Relaxed structures: Ti4Si3Ge

In Ti4Si3Ge, every Ti atom was replaced by Zr or Hf. Each began in the structure of Ti4Si3Ge, and the atoms and the lattice relaxed within its symmetry.

Ti4Si3Ge (P2/m), relaxed in PBE (Quantum ESPRESSO):
{"group": "P2/m", "cell": {"a": 4.364, "b": 3.653, "c": 7.589, "beta": 94.48}, "sites": [["Ge", "1e", 0.5, 0.5, 0], ["Si", "1a", 0, 0, 0], ["Si", "1c", 0, 0, 0.5], ["Si", "1h", 0.5, 0.5, 0.5], ["Ti", "2m", 0.4965, 0, 0.257], ["Ti", "2n", 0.0023, 0.5, 0.7466]]}

Hf4Si3Ge (P2/m), unstable to distortion according to a learned potential, relaxed in PBE (Quantum ESPRESSO):
{"group": "P2/m", "cell": {"a": 4.887, "b": 3.916, "c": 7.562, "beta": 90.26}, "sites": [["Ge", "1e", 0.5, 0.5, 0], ["Hf", "2m", 0.4705, 0, 0.2552], ["Hf", "2n", 0.0284, 0.5, 0.7474], ["Si", "1a", 0, 0, 0], ["Si", "1c", 0, 0, 0.5], ["Si", "1h", 0.5, 0.5, 0.5]]}

Zr4Si3Ge (P2/m), held on the lattice of Ti4Si3Ge, relaxed in PBE (Quantum ESPRESSO):
{"group": "P2/m", "cell": {"a": 4.366, "b": 3.653, "c": 7.588, "beta": 94.51}, "sites": [["Ge", "1e", 0.5, 0.5, 0], ["Si", "1a", 0, 0, 0], ["Si", "1c", 0, 0, 0.5], ["Si", "1h", 0.5, 0.5, 0.5], ["Zr", "2m", 0.4998, 0, 0.7447], ["Zr", "2n", 0.0006, 0.5, 0.252]]}
